Crystal record: Zr4WCu3 (P4/mmm)

Zr4WCu3 was built from Zr4WZn3 (P4/mmm) by replacing Zn by Cu.

How was it computed?
The geometry is from PBEsol (our DFT code, 420 eV cutoff) under symmetry constraints. Values from the hybrid HSE06 (our DFT code), the machine-learned potential PET-OMat-S and r2SCAN (our DFT code) follow a separate relaxation.

Computing times, on virtual CPUs of a shared AMD EPYC server
Method | k-points | One run
PBEsol (our DFT code) | 10×10×3 | 33 s on 1 CPU
r2SCAN (our DFT code) | 10×10×3 | 51 s on 1 CPU
HSE06 (our DFT code) | 8×8×3 | 58 s on 4 CPUs
PET-OMat-S | n/a | under 1 s on 1 CPU
One run is the wall time to compute the 8-atom cell from scratch, at fixed geometry with those k-points, plus any analysis of its bands, orbitals and charges, which differs between methods.

HSE06 tends to make a metal's bands too wide and its moments too large, so a GGA is often nearer to measurement. The density of states is a broadened average over interpolated bands, and can be 20% or more from the value at the Fermi level itself.

Where are the atoms?
The crystal is tetragonal (P4/mmm). Its primitive cell in POSCAR format:
Zr4WCu3
1.0
3.2754 0 0
0 3.2754 0
0 0 12.8616
Cu Zr W
3 4 1
Direct
0.5 0.5 0.5
0.5 0.5 0.2519
0.5 0.5 0.7481
0 0 0.1254
0 0 0.8746
0 0 0.3758
0 0 0.6242
0.5 0.5 0

What does the calculation predict?
Property | PBEsol | HSE06 | PET-OMat-S | r2SCAN
Formation energy (eV/atom) | −0.060 | 0.004 | −0.060 | −0.040
Volume per atom (Å³) | 17.25 | 17.93 | 17.89 | 17.73
Bulk modulus (GPa) | 136 | n/a | 117 | n/a
Density of states at E_F (states/eV per atom) | 1.10 | 0.87 | n/a | 1.11
Shear modulus (GPa) | 39 | n/a | 35 | n/a
Debye temperature from elasticity (K) | 272 | n/a | 258 | n/a
Highest phonon at Γ (cm⁻¹) | 215 | n/a | 210 | n/a

It has no band gap in PBEsol. It has none in HSE06 either.

What is known of its stability?
At 0 K, PBEsol finds an imaginary vibration in a supercell of 256 atoms, which may only come from too few k-points, though PBEsol in the program GPAW finds no imaginary vibration at the zone centre.